LaPbHfAs3 (P21/m)

LaPbHfAs3 was derived from LaZnHfAs3 (P21/m) by replacing Zn by Sn, then replacing Sn by Pb.

How was it computed?
Structure relaxed by PBEsol in the program VASP.

Computing times, on virtual CPUs of a shared AMD EPYC server
Method | k-points | One run
PBEsol (VASP) | 4×8×4 | 3.4 min on 6 CPUs
HSE06 (VASP) | 3×5×2 | 22 min on 16 CPUs
One run is the wall time to compute the 12-atom cell from scratch, at fixed geometry with those k-points, plus any analysis of its bands, orbitals and charges, which differs between methods.

The density of states is a broadened average over interpolated bands, and can be 20% or more from the value at the Fermi level itself.

Where are the atoms?
Monoclinic, P21/m (No. 11), with a = 8.002 Å, b = 3.931 Å, c = 9.591 Å, β = 109.0°
Pb 2e (0.152, 3/4, 0.588)
As 2e (0.919, 1/4, 0.128), 2e (0.462, 1/4, 0.154), 2e (0.397, 1/4, 0.513)
La 2e (0.228, 3/4, 0.233)
Hf 2e (0.318, 1/4, 0.871)

What does the calculation predict?
Property | PBEsol
Formation energy (eV/atom) | −0.762
Volume per atom (Å³) | 23.78
Density of states within 0.4 eV of E_F (states/eV per atom) | 0.38

It has no band gap in PBEsol. r2SCAN in the program VASP has no result, as its relaxation didn't settle in 14 steps. The machine-learned potential PET-MAD-S 1.6 has no result, as it relaxes the crystal to another structure.